Relaxed structures: AgCuMn2As2

A uniaxial stress strained AgCuMn2As2 along [100]. Positive strain is tensile. Indices refer to the conventional cell of the ordered crystal (P21/m). The atoms and the rest of the lattice relaxed, so that the only stress is the imposed one.

AgCuMn2As2 (Pm), -1.5% uniaxial strain along [100], spin-polarized, relaxed in PBE (VASP):
{"group": "Pm", "cell": {"a": 7.046, "b": 3.639, "c": 7.937, "beta": 109.61}, "sites": [["Ag", "1a", 0.1687, 0, 0.4931], ["Ag", "1b", 0.8314, 0.5, 0.507], ["As", "1a", 0.0337, 0, 0.7878], ["As", "1a", 0.5548, 0, 0.8119], ["As", "1b", 0.4452, 0.5, 0.1881], ["As", "1b", 0.9663, 0.5, 0.2123], ["Cu", "1a", 0.517, 0, 0.4014], ["Cu", "1b", 0.483, 0.5, 0.5985], ["Mn", "1a", 0.1647, 0, 0.1172], ["Mn", "1a", 0.6888, 0, 0.1395], ["Mn", "1b", 0.3112, 0.5, 0.8605], ["Mn", "1b", 0.8353, 0.5, 0.8829]]}

AgCuMn2As2 (Pm), -0.75% uniaxial strain along [100], spin-polarized, relaxed in PBE (VASP):
{"group": "P2_1/m", "cell": {"a": 7.1, "b": 3.632, "c": 7.925, "beta": 109.77}, "sites": [["Ag", "2e", 0.1697, 0.25, 0.9939], ["As", "2e", 0.0331, 0.25, 0.2872], ["As", "2e", 0.4452, 0.75, 0.6875], ["Cu", "2e", 0.4834, 0.75, 0.0986], ["Mn", "2e", 0.1649, 0.25, 0.6175], ["Mn", "2e", 0.3101, 0.75, 0.359]]}

AgCuMn2As2 (Pm), +0.75% uniaxial strain along [100], spin-polarized, relaxed in PBE (VASP):
{"group": "Pm", "cell": {"a": 7.207, "b": 3.618, "c": 7.901, "beta": 110.06}, "sites": [["Ag", "1a", 0.1717, 0, 0.4951], ["Ag", "1b", 0.8282, 0.5, 0.5048], ["As", "1a", 0.0321, 0, 0.7864], ["As", "1a", 0.5548, 0, 0.8136], ["As", "1b", 0.4453, 0.5, 0.1865], ["As", "1b", 0.9679, 0.5, 0.2135], ["Cu", "1a", 0.5161, 0, 0.4014], ["Cu", "1b", 0.4838, 0.5, 0.5987], ["Mn", "1a", 0.1655, 0, 0.1181], ["Mn", "1a", 0.692, 0, 0.1438], ["Mn", "1b", 0.308, 0.5, 0.8563], ["Mn", "1b", 0.8345, 0.5, 0.8818]]}

AgCuMn2As2 (Pm), +1.5% uniaxial strain along [100], spin-polarized, relaxed in PBE (VASP):
{"group": "Pm", "cell": {"a": 7.261, "b": 3.611, "c": 7.89, "beta": 110.2}, "sites": [["Ag", "1a", 0.1728, 0, 0.4959], ["Ag", "1b", 0.8273, 0.5, 0.5042], ["As", "1a", 0.0316, 0, 0.7862], ["As", "1a", 0.5548, 0, 0.8139], ["As", "1b", 0.445, 0.5, 0.1859], ["As", "1b", 0.9684, 0.5, 0.214], ["Cu", "1a", 0.5162, 0, 0.4013], ["Cu", "1b", 0.4839, 0.5, 0.5985], ["Mn", "1a", 0.1656, 0, 0.1187], ["Mn", "1a", 0.6929, 0, 0.1449], ["Mn", "1b", 0.3071, 0.5, 0.8549], ["Mn", "1b", 0.8342, 0.5, 0.8815]]}

AgCuMn2As2 (Pm), +1.5% uniaxial strain along [100], other dimensions held, spin-polarized, relaxed in PBE (VASP):
{"group": "Pm", "cell": {"a": 7.261, "b": 3.626, "c": 7.926, "beta": 110.22}, "sites": [["Ag", "1a", 0.1728, 0, 0.4955], ["Ag", "1b", 0.8273, 0.5, 0.5047], ["As", "1a", 0.0328, 0, 0.7866], ["As", "1a", 0.5552, 0, 0.8135], ["As", "1b", 0.4447, 0.5, 0.1863], ["As", "1b", 0.9672, 0.5, 0.2137], ["Cu", "1a", 0.5154, 0, 0.4009], ["Cu", "1b", 0.4847, 0.5, 0.5989], ["Mn", "1a", 0.1648, 0, 0.1187], ["Mn", "1a", 0.6917, 0, 0.1441], ["Mn", "1b", 0.3084, 0.5, 0.8557], ["Mn", "1b", 0.835, 0.5, 0.8815]]}
